Relaxed structures: Hf3ZrMo2N6

In Hf3ZrMo2N6, a fraction x of the Mo atoms was replaced by W. Every composition used one cell of 12 atoms with 2 of these sites, and the atoms and the lattice relaxed.

Hf3ZrMoWN6 (R3), relaxed in PBEsol:
{"group": "R3", "cell": {"a": 5.167, "c": 17.335}, "sites": [["Hf", "3a", 0, 0, 0.0009], ["Hf", "3a", 0, 0, 0.3316], ["Hf", "3a", 0, 0, 0.5], ["Mo", "3a", 0, 0, 0.1666], ["N", "9b", 0.0002, 0.3341, 0.4195], ["N", "9b", 0.0021, 0.6755, 0.9138], ["W", "3a", 0, 0, 0.8335], ["Zr", "3a", 0, 0, 0.6676]]}

Hf3ZrW2N6 (R3), relaxed in PBEsol:
{"group": "R3", "cell": {"a": 5.152, "c": 17.429}, "sites": [["Hf", "3a", 0, 0, 0.3323], ["Hf", "3a", 0, 0, 0.5002], ["Hf", "3a", 0, 0, 0.9999], ["N", "9b", 0.0001, 0.3289, 0.0866], ["N", "9b", 0.0013, 0.6609, 0.5801], ["W", "3a", 0, 0, 0.1665], ["W", "3a", 0, 0, 0.8333], ["Zr", "3a", 0, 0, 0.6678]]}
